Relaxed structures: Mn3Co

Superlattices of Mn3Co and Fe3Co were built with (100) interfaces. Each has n planes of Mn and then n of Fe, and n was varied. Indices refer to the conventional cell of the ordered crystal (Pmmn). On the hexagonal axes of the simpler crystal in which Mn and Co aren't told apart, (100) is of the type {0001}. Each stands free: its atoms and lattice relaxed, so the two kinds of layer share one in-plane lattice. The two pure crystals are given unstrained, in the same structure.

Mn3Co (Pmmn), relaxed in r2SCAN:
{"group": "Pmmn", "origin": 2, "cell": {"a": 3.907, "b": 4.92, "c": 4.254}, "sites": [["Co", "2b", 0.25, 0.75, 0.1687], ["Mn", "2a", 0.25, 0.25, 0.1736], ["Mn", "4e", 0.25, 0.5039, 0.6654]]}

Mn3Co (Pmmn), relaxed in HSE06:
{"group": "Pmmn", "origin": 2, "cell": {"a": 3.866, "b": 4.9, "c": 4.212}, "sites": [["Co", "2b", 0.25, 0.75, 0.1718], ["Mn", "2a", 0.25, 0.25, 0.1785], ["Mn", "4e", 0.25, 0.5082, 0.6642]]}

Mn3Fe3Co2 (Pmm2), 1 + 1 superlattice, relaxed in r2SCAN:
{"group": "Pmm2", "cell": {"a": 3.874, "b": 4.897, "c": 4.227}, "sites": [["Co", "1b", 0, 0.5, 0.833], ["Co", "1c", 0.5, 0, 0.1669], ["Fe", "1d", 0.5, 0.5, 0.1679], ["Fe", "2h", 0.5, 0.2505, 0.6684], ["Mn", "1a", 0, 0, 0.8245], ["Mn", "2g", 0, 0.2527, 0.3355]]}

Mn3Fe3Co2 (Pmm2), 1 + 1 superlattice, relaxed in HSE06:
{"group": "Pmm2", "cell": {"a": 3.843, "b": 4.86, "c": 4.19}, "sites": [["Co", "1b", 0, 0.5, 0.8323], ["Co", "1c", 0.5, 0, 0.1681], ["Fe", "1d", 0.5, 0.5, 0.1676], ["Fe", "2h", 0.5, 0.2497, 0.6681], ["Mn", "1a", 0, 0, 0.8191], ["Mn", "2g", 0, 0.2549, 0.3384]]}

Mn3Fe3Co2 (P21/m), 2 + 2 superlattice, relaxed in r2SCAN:
{"group": "P2_1/m", "cell": {"a": 4.23, "b": 4.893, "c": 7.755, "beta": 90.03}, "sites": [["Co", "2e", 0.1663, 0.25, 0.377], ["Co", "2e", 0.1683, 0.25, 0.8729], ["Fe", "2e", 0.1695, 0.75, 0.3748], ["Fe", "4f", 0.3333, 0.5007, 0.6256], ["Mn", "2e", 0.1729, 0.75, 0.8742], ["Mn", "4f", 0.3336, 0.5022, 0.1255]]}

Mn3Fe3Co2 (P21/m), 2 + 2 superlattice, relaxed in HSE06:
{"group": "P2_1/m", "cell": {"a": 4.188, "b": 4.861, "c": 7.72, "beta": 90.06}, "sites": [["Co", "2e", 0.1691, 0.75, 0.6227], ["Co", "2e", 0.1704, 0.75, 0.1298], ["Fe", "2e", 0.1688, 0.25, 0.6262], ["Fe", "4f", 0.3359, 0.0032, 0.3731], ["Mn", "2e", 0.1711, 0.25, 0.1228], ["Mn", "4f", 0.3333, 0.0031, 0.8793]]}

Fe3Co (Pmmn), spin-polarized, relaxed in r2SCAN (doubtful):
{"group": "Pmmn", "origin": 2, "cell": {"a": 4.278, "b": 4.805, "c": 4.583}, "sites": [["Co", "2b", 0.25, 0.75, 0.1405], ["Fe", "2a", 0.25, 0.25, 0.1291], ["Fe", "4e", 0.25, 0.5003, 0.6359]]}

Fe3Co (Pmmn), spin-polarized, relaxed in HSE06 (doubtful):
{"group": "Pmmn", "origin": 2, "cell": {"a": 4.408, "b": 4.863, "c": 4.658}, "sites": [["Co", "2b", 0.25, 0.75, 0.1348], ["Fe", "2a", 0.25, 0.25, 0.1322], ["Fe", "4e", 0.25, 0.0002, 0.6327]]}
